Relaxed structures: PtGeTe

Films of PtGeTe with (001) faces were cut to different thicknesses. Each has the bulk's composition, and bare surfaces. Indices refer to the conventional cell of the ordered crystal (P213). The in-plane lattice was held at the bulk's, and all atoms relaxed.

PtGeTe (P213), relaxed in r2SCAN:
{"group": "P2_13", "cell": {"a": 6.296}, "sites": [["Ge", "4a", 0.1214, 0.8786, 0.3786], ["Pt", "4a", 0.0146, 0.0146, 0.0146], ["Te", "4a", 0.123, 0.623, 0.877]]}

The (001) surface of PtGeTe (P213), 6.3 Å film, relaxed in r2SCAN:
12
Lattice="6.2964 0 0 0 6.2964 0 0 0 17.677" pbc="T T F"
Te 4.064 3.952 6.449
Ge 5.442 0.96 6.957
Pt 3.333 0.006 7.472
Pt 0.113 3.049 7.498
Ge 2.439 2.295 7.846
Te 0.898 5.478 7.762
Ge 3.857 5.444 9.831
Te 5.398 2.33 9.915
Pt 2.964 3.154 10.205
Pt 6.184 6.198 10.179
Ge 0.854 4.108 10.72
Te 2.233 0.804 11.228

The (001) surface of PtGeTe (P213), 6.3 Å film, relaxed in PBEsol:
12
Lattice="6.2542 0 0 0 6.2542 0 0 0 17.677" pbc="T T F"
Te 4.066 3.927 6.464
Ge 5.423 0.956 6.949
Pt 0.13 3.039 7.517
Pt 3.327 6.25 7.477
Te 0.911 5.447 7.792
Ge 2.441 2.272 7.853
Ge 3.813 5.399 9.824
Te 5.343 2.32 9.885
Pt 2.927 3.123 10.2
Pt 6.124 6.166 10.16
Ge 0.831 4.083 10.728
Te 2.188 0.799 11.213

The (001) surface of PtGeTe (P213), 9.4 Å film, relaxed in r2SCAN:
18
Lattice="6.2964 0 0 0 6.2964 0 0 0 20.8043" pbc="T T F"
Te 4.023 4.223 6.417
Ge 5.387 1.227 6.904
Pt 0.113 3.34 7.311
Pt 3.278 0.258 7.516
Ge 2.411 2.6 7.922
Te 0.822 5.736 7.897
Te 5.452 2.351 9.654
Ge 3.915 5.467 9.719
Pt 3.029 3.244 10.319
Pt 6.178 6.201 10.485
Ge 0.767 3.977 11.085
Te 2.304 0.797 11.151
Ge 5.559 0.548 12.882
Te 3.97 3.708 12.907
Pt 0.13 2.891 13.288
Pt 3.261 6.104 13.493
Ge 2.239 1.921 13.9
Te 0.875 5.222 14.387

The (001) surface of PtGeTe (P213), 9.4 Å film, relaxed in PBEsol:
18
Lattice="6.2542 0 0 0 6.2542 0 0 0 20.8043" pbc="T T F"
Te 3.998 4.215 6.462
Ge 5.338 1.233 6.86
Pt 0.107 3.331 7.35
Pt 3.249 0.273 7.541
Te 0.808 5.721 7.917
Ge 2.395 2.592 7.958
Te 5.424 2.337 9.651
Ge 3.901 5.424 9.705
Pt 3.02 3.219 10.339
Pt 6.147 6.163 10.465
Ge 0.774 3.957 11.099
Te 2.297 0.79 11.153
Ge 5.523 0.536 12.846
Te 3.935 3.661 12.888
Pt 0.122 2.854 13.263
Pt 3.234 6.05 13.454
Ge 2.211 1.894 13.945
Te 0.871 5.166 14.342

The (001) surface of PtGeTe (P213), 12.5 Å film, relaxed in r2SCAN:
24
Lattice="6.2964 0 0 0 6.2964 0 0 0 23.9316" pbc="T T F"
Te 4.041 4.089 6.405
Ge 5.42 1.083 6.886
Pt 0.133 3.205 7.292
Pt 3.301 0.123 7.49
Ge 2.431 2.46 7.908
Te 0.843 5.593 7.918
Te 5.481 2.232 9.643
Ge 3.936 5.346 9.683
Pt 3.044 3.121 10.304
Pt 6.219 6.08 10.491
Te 2.378 0.651 11.132
Ge 0.771 3.796 11.141
Ge 5.526 0.648 12.79
Te 3.919 3.799 12.799
Pt 0.078 2.932 13.441
Pt 3.253 6.269 13.627
Ge 2.36 2.198 14.249
Te 0.816 5.38 14.288
Te 5.453 2.444 16.014
Ge 3.866 5.609 16.023
Pt 2.996 3.272 16.441
Pt 6.163 0.056 16.64
Ge 0.877 4.232 17.045
Te 2.255 0.94 17.526

The (001) surface of PtGeTe (P213), 12.5 Å film, relaxed in PBEsol:
24
Lattice="6.2542 0 0 0 6.2542 0 0 0 23.9316" pbc="T T F"
Te 4.016 4.066 6.446
Ge 5.37 1.081 6.891
Pt 0.13 3.19 7.324
Pt 3.268 0.124 7.516
Ge 2.412 2.441 7.945
Te 0.833 5.564 7.956
Te 5.445 2.214 9.655
Ge 3.922 5.296 9.681
Pt 3.028 3.091 10.326
Pt 6.182 6.04 10.495
Te 2.363 0.642 11.143
Ge 0.774 3.775 11.16
Ge 5.481 0.648 12.772
Te 3.891 3.77 12.788
Pt 0.072 2.912 13.437
Pt 3.227 6.218 13.605
Ge 2.332 2.169 14.25
Te 0.809 5.342 14.277
Te 5.421 2.437 15.976
Ge 3.842 5.568 15.986
Pt 2.986 3.251 16.415
Pt 6.125 0.063 16.607
Ge 0.885 4.209 17.041
Te 2.238 0.939 17.485

The (001) surface of PtGeTe (P213), 15.6 Å film, relaxed in r2SCAN:
30
Lattice="6.2964 0 0 0 6.2964 0 0 0 27.0588" pbc="T T F"
Te 4.028 4.235 6.395
Ge 5.398 1.236 6.879
Pt 0.121 3.356 7.279
Pt 3.282 0.27 7.483
Ge 2.415 2.606 7.902
Te 0.828 5.742 7.908
Te 5.467 2.369 9.624
Ge 3.918 5.487 9.676
Pt 3.03 3.256 10.295
Pt 6.204 6.218 10.471
Te 2.362 0.789 11.147
Ge 0.76 3.935 11.127
Ge 5.517 0.767 12.767
Te 3.912 3.927 12.779
Pt 0.079 3.056 13.426
Pt 3.227 0.093 13.633
Ge 2.369 2.381 14.292
Te 0.764 5.518 14.28
Te 5.51 2.359 15.912
Ge 3.908 5.51 15.932
Pt 3.056 3.226 16.588
Pt 6.179 6.188 16.764
Te 2.319 0.779 17.435
Ge 0.769 3.958 17.383
Ge 5.563 0.543 19.157
Te 3.976 3.703 19.151
Pt 0.134 2.878 19.575
Pt 3.269 6.089 19.78
Ge 2.25 1.912 20.18
Te 0.88 5.209 20.664

The (001) surface of PtGeTe (P213), 15.6 Å film, relaxed in PBEsol:
30
Lattice="6.2542 0 0 0 6.2542 0 0 0 27.0588" pbc="T T F"
Te 4.006 4.224 6.45
Ge 5.353 1.241 6.882
Pt 0.119 3.349 7.324
Pt 3.254 0.281 7.523
Ge 2.398 2.595 7.947
Te 0.819 5.722 7.956
Te 5.431 2.356 9.642
Ge 3.902 5.446 9.687
Pt 3.014 3.232 10.325
Pt 6.168 6.183 10.485
Te 2.345 0.789 11.171
Ge 0.76 3.917 11.154
Ge 5.472 0.769 12.762
Te 3.888 3.905 12.779
Pt 0.073 3.038 13.43
Pt 3.201 0.089 13.628
Ge 2.345 2.358 14.297
Te 0.761 5.476 14.279
Te 5.472 2.338 15.888
Ge 3.888 5.464 15.905
Pt 3.041 3.199 16.573
Pt 6.141 6.149 16.734
Te 2.304 0.771 17.416
Ge 0.775 3.936 17.371
Ge 5.526 0.532 19.112
Te 3.946 3.66 19.102
Pt 0.127 2.846 19.536
Pt 3.246 6.033 19.735
Ge 2.226 1.886 20.177
Te 0.879 5.157 20.609
